Relaxed structures: PbVO3

The amount of N in PbVO3 was varied, by putting it in place of one O atom (1-fold site) in cells of 40, 20 and 10 atoms. In each cell the atoms and the lattice relaxed.

N substituting for O (1-fold site) in PbVO3 (P4mm), 4.17% N, spin-polarized, relaxed in r2SCAN (VASP):
{"group": "I4mm", "cell": {"a": 10.694, "c": 9.483}, "sites": [["N", "2a", 0, 0, 0.8269], ["O", "2a", 0, 0, 0.3242], ["O", "4b", 0, 0.5, 0.3233], ["O", "8c", 0.1247, 0.1247, 0.0552], ["O", "8c", 0.1254, 0.1254, 0.5598], ["O", "8c", 0.2492, 0.2492, 0.3217], ["O", "16e", 0.125, 0.3745, 0.0598], ["Pb", "8d", 0, 0.2471, 0.7186], ["Pb", "8d", 0, 0.2505, 0.2153], ["V", "2a", 0, 0, 0.499], ["V", "2a", 0, 0, 0.9983], ["V", "4b", 0, 0.5, 0.4982], ["V", "8c", 0.2499, 0.2499, 0.4967]]}

N substituting for O (1-fold site) in PbVO3 (P4mm), 4.17% N, spin-polarized, relaxed in PBEsol (VASP):
{"group": "I4mm", "cell": {"a": 10.618, "c": 9.328}, "sites": [["N", "2a", 0, 0, 0.8174], ["O", "2a", 0, 0, 0.3245], ["O", "4b", 0, 0.5, 0.3206], ["O", "8c", 0.1257, 0.1257, 0.0542], ["O", "8c", 0.1257, 0.1257, 0.5599], ["O", "8c", 0.2493, 0.2493, 0.3189], ["O", "16e", 0.125, 0.3748, 0.0582], ["Pb", "8d", 0, 0.247, 0.7242], ["Pb", "8d", 0, 0.2492, 0.2187], ["V", "2a", 0, 0, 0.5037], ["V", "2a", 0, 0, 0.994], ["V", "4b", 0, 0.5, 0.4993], ["V", "8c", 0.2498, 0.2498, 0.4979]]}

N substituting for O (1-fold site) in PbVO3 (P4mm), 8.33% N, spin-polarized, relaxed in r2SCAN (VASP):
{"group": "I4mm", "cell": {"a": 7.55, "c": 9.438}, "sites": [["N", "2a", 0, 0, 0.1746], ["O", "2a", 0, 0, 0.6742], ["O", "4b", 0, 0.5, 0.1802], ["O", "8d", 0, 0.2495, 0.9455], ["O", "8d", 0, 0.2517, 0.4393], ["Pb", "8c", 0.2483, 0.2483, 0.2807], ["V", "2a", 0, 0, 0.0018], ["V", "2a", 0, 0, 0.499], ["V", "4b", 0, 0.5, 0.004]]}

N substituting for O (1-fold site) in PbVO3 (P4mm), 8.33% N, spin-polarized, relaxed in PBEsol (VASP):
{"group": "I4mm", "cell": {"a": 7.506, "c": 9.25}, "sites": [["N", "2a", 0, 0, 0.1827], ["O", "2a", 0, 0, 0.6746], ["O", "4b", 0, 0.5, 0.183], ["O", "8d", 0, 0.2511, 0.947], ["O", "8d", 0, 0.2519, 0.4403], ["Pb", "8c", 0.2489, 0.2489, 0.2759], ["V", "2a", 0, 0, 0.0045], ["V", "2a", 0, 0, 0.4948], ["V", "4b", 0, 0.5, 0.0023]]}

N substituting for O (1-fold site) in PbVO3 (P4mm), 16.7% N, spin-polarized, relaxed in r2SCAN (VASP) (doubtful):
10
Lattice="-3.7659 3.7659 0 -3.7659 -3.7659 0 3.7659 0 4.6737" pbc="T T T"
V -3.766 0 0.018
V 0 0 0.012
N 0 0 1.642
O -3.766 0 1.685
Pb -1.883 -1.883 2.586
Pb -1.883 1.883 2.586
O 0 -1.888 4.154
O -1.888 0 4.154
O 1.888 0 4.154
O 0 1.888 4.154

N substituting for O (1-fold site) in PbVO3 (P4mm), 16.7% N, spin-polarized, relaxed in PBEsol (VASP):
10
Lattice="-3.7636 3.7636 0 -3.7636 -3.7636 0 3.7636 0 4.4292" pbc="T T T"
V 0 0 0.04
O -3.764 0 1.598
N 0 0 1.696
Pb -1.882 -1.882 2.353
Pb -1.882 1.882 2.353
O 0 -1.885 3.968
O -1.885 0 3.968
O 1.885 0 3.968
O 0 1.885 3.968
V 0 0 4.344

N substituting for O (1-fold site) in PbVO3 (P4mm), 16.7% N, spin-polarized, relaxed in LDA (Quantum ESPRESSO) (doubtful):
10
Lattice="-3.7486 3.7486 0 -3.7486 -3.7486 0 3.7486 0 4.2081" pbc="T T T"
V 0 0 0.035
O -3.749 0 1.56
N 0 0 1.694
Pb -1.874 -1.874 2.163
Pb -1.874 1.874 2.163
O 0 -1.881 3.79
O -1.881 0 3.79
O 1.881 0 3.79
O 0 1.881 3.79
V 0 0 4.072
